Relaxed structures: TiC

In TiC, one Ti atom in 16 was replaced by Cr, Cu or Ru. All runs used one cell of 32 atoms, in which the atoms and the lattice relaxed.

TiC (Fm-3m), relaxed in vdW-DF3-opt1 (Quantum ESPRESSO):
{"group": "Fm-3m", "cell": {"a": 4.306}, "sites": [["C", "4b", 0, 0, 0.5], ["Ti", "4a", 0, 0, 0]]}

Cr substituting for Ti in TiC (Fm-3m), 1 in 16, relaxed in r2SCAN (our DFT code):
{"group": "Im-3m", "cell": {"a": 8.618}, "sites": [["C", "8c", 0.25, 0.25, 0.25], ["C", "12d", 0, 0.25, 0.5], ["C", "12e", 0, 0, 0.2453], ["Cr", "2a", 0, 0, 0], ["Ti", "6b", 0, 0, 0.5], ["Ti", "24h", 0, 0.2493, 0.2493]]}

Cr substituting for Ti in TiC (Fm-3m), 1 in 16, relaxed in PBEsol (our DFT code):
{"group": "Im-3m", "cell": {"a": 8.55}, "sites": [["C", "8c", 0.25, 0.25, 0.25], ["C", "12d", 0, 0.25, 0.5], ["C", "12e", 0, 0, 0.2452], ["Cr", "2a", 0, 0, 0], ["Ti", "6b", 0, 0, 0.5], ["Ti", "24h", 0, 0.2493, 0.2493]]}

Cr substituting for Ti in TiC (Fm-3m), 1 in 16, relaxed in vdW-DF3-opt1 (Quantum ESPRESSO):
{"group": "Im-3m", "cell": {"a": 8.576}, "sites": [["C", "8c", 0.25, 0.25, 0.25], ["C", "12d", 0, 0.25, 0.5], ["C", "12e", 0, 0, 0.2453], ["Cr", "2a", 0, 0, 0], ["Ti", "6b", 0, 0, 0.5], ["Ti", "24h", 0, 0.2493, 0.2493]]}

Cr substituting for Ti in TiC (Fm-3m), 1 in 16, relaxed in HSE06 (our DFT code):
{"group": "Im-3m", "cell": {"a": 8.569}, "sites": [["C", "8c", 0.25, 0.25, 0.25], ["C", "12d", 0, 0.25, 0.5], ["C", "12e", 0, 0, 0.2447], ["Cr", "2a", 0, 0, 0], ["Ti", "6b", 0, 0, 0.5], ["Ti", "24h", 0, 0.2494, 0.2494]]}

Cu substituting for Ti in TiC (Fm-3m), 1 in 16, relaxed in r2SCAN (our DFT code):
{"group": "Im-3m", "cell": {"a": 8.65}, "sites": [["C", "8c", 0.25, 0.25, 0.25], ["C", "12d", 0, 0.25, 0.5], ["C", "12e", 0, 0, 0.2538], ["Cu", "2a", 0, 0, 0], ["Ti", "6b", 0, 0, 0.5], ["Ti", "24h", 0, 0.2491, 0.2491]]}

Cu substituting for Ti in TiC (Fm-3m), 1 in 16, relaxed in PBEsol (our DFT code):
{"group": "Im-3m", "cell": {"a": 8.581}, "sites": [["C", "8c", 0.25, 0.25, 0.25], ["C", "12d", 0, 0.25, 0.5], ["C", "12e", 0, 0, 0.2534], ["Cu", "2a", 0, 0, 0], ["Ti", "6b", 0, 0, 0.5], ["Ti", "24h", 0, 0.2493, 0.2493]]}

Cu substituting for Ti in TiC (Fm-3m), 1 in 16, relaxed in vdW-DF3-opt1 (Quantum ESPRESSO):
{"group": "Im-3m", "cell": {"a": 8.607}, "sites": [["C", "8c", 0.25, 0.25, 0.25], ["C", "12d", 0, 0.25, 0.5], ["C", "12e", 0, 0, 0.2535], ["Cu", "2a", 0, 0, 0], ["Ti", "6b", 0, 0, 0.5], ["Ti", "24h", 0, 0.2493, 0.2493]]}

Cu substituting for Ti in TiC (Fm-3m), 1 in 16, relaxed in HSE06 (our DFT code):
{"group": "Im-3m", "cell": {"a": 8.608}, "sites": [["C", "8c", 0.25, 0.25, 0.25], ["C", "12d", 0, 0.25, 0.5], ["C", "12e", 0, 0, 0.2544], ["Cu", "2a", 0, 0, 0], ["Ti", "6b", 0, 0, 0.5], ["Ti", "24h", 0, 0.2492, 0.2492]]}

Ru substituting for Ti in TiC (Fm-3m), 1 in 16, relaxed in r2SCAN (our DFT code):
{"group": "Im-3m", "cell": {"a": 8.644}, "sites": [["C", "8c", 0.25, 0.25, 0.25], ["C", "12d", 0, 0.25, 0.5], ["C", "12e", 0, 0, 0.2521], ["Ru", "2a", 0, 0, 0], ["Ti", "6b", 0, 0, 0.5], ["Ti", "24h", 0, 0.2491, 0.2491]]}

Ru substituting for Ti in TiC (Fm-3m), 1 in 16, relaxed in PBEsol (our DFT code):
{"group": "Im-3m", "cell": {"a": 8.575}, "sites": [["C", "8c", 0.25, 0.25, 0.25], ["C", "12d", 0, 0.25, 0.5], ["C", "12e", 0, 0, 0.2517], ["Ru", "2a", 0, 0, 0], ["Ti", "6b", 0, 0, 0.5], ["Ti", "24h", 0, 0.2492, 0.2492]]}

Ru substituting for Ti in TiC (Fm-3m), 1 in 16, relaxed in vdW-DF3-opt1 (Quantum ESPRESSO):
{"group": "Im-3m", "cell": {"a": 8.602}, "sites": [["C", "8c", 0.25, 0.25, 0.25], ["C", "12d", 0, 0.25, 0.5], ["C", "12e", 0, 0, 0.252], ["Ru", "2a", 0, 0, 0], ["Ti", "6b", 0, 0, 0.5], ["Ti", "24h", 0, 0.2492, 0.2492]]}

Ru substituting for Ti in TiC (Fm-3m), 1 in 16, relaxed in HSE06 (our DFT code):
{"group": "Im-3m", "cell": {"a": 8.597}, "sites": [["C", "8c", 0.25, 0.25, 0.25], ["C", "12d", 0, 0.25, 0.5], ["C", "12e", 0, 0, 0.2529], ["Ru", "2a", 0, 0, 0], ["Ti", "6b", 0, 0, 0.5], ["Ti", "24h", 0, 0.2488, 0.2488]]}
